Computed properties of TaNb3P4 (Cmmm)

TaNb3P4 was modelled from TaNb3N4 (Cmmm; itself made from NbN by substitution) by replacing N by P.

How was it computed?
We optimised the atoms and lattice with plane-wave PBE in VASP, keeping the symmetry. For comparison we relaxed it with the machine-learned potential PET-MAD-S 1.6.

Computing times, on virtual CPUs of a shared server
Method | k-points | One run
PBE (VASP) | 8×8×12 | 2.7 min on 4 CPUs
r2SCAN (VASP) | 8×8×12 | 3.5 min on 8 CPUs
PET-MAD-S 1.6 | n/a | under 1 s on 1 CPU
One run is the wall time to compute the 8-atom cell from scratch, at fixed geometry with those k-points, plus any analysis of its bands, orbitals and charges, which differs between methods.

A machine-learned potential finds that this structure, once disturbed, distorts and gains at least 200 meV per atom. The density of states is a broadened average over interpolated bands, and can be 20% or more from the value at the Fermi level itself. The formation energy's elemental references include orthorhombic P.

Where are the atoms?
The crystal is orthorhombic (Cmmm). Its primitive cell in extended XYZ format, in Å:
8
Lattice="3.575 -5.0692 0 3.575 5.0692 0 0 0 3.5914" pbc="T T T"
P 3.575 -2.542 0
P 5.372 0 1.796
P 3.575 2.542 0
P 1.778 0 1.796
Nb 3.575 0 0
Nb 1.787 -2.535 1.796
Nb 1.787 2.535 1.796
Ta 0 0 0

What does the calculation predict?
Method | Formation energy (eV/atom) | Volume per atom (Å³) | Density of states at E_F (states/eV per atom)
PBE | −0.586 | 16.27 | 0.74
PET-MAD-S 1.6 | −0.604 | 16.20 | n/a

It has no band gap in PBE, and the states at the Fermi level are mainly Nb d.

What is known of its stability?
At 0 K, PET-MAD-S 1.6 finds it unstable against strain.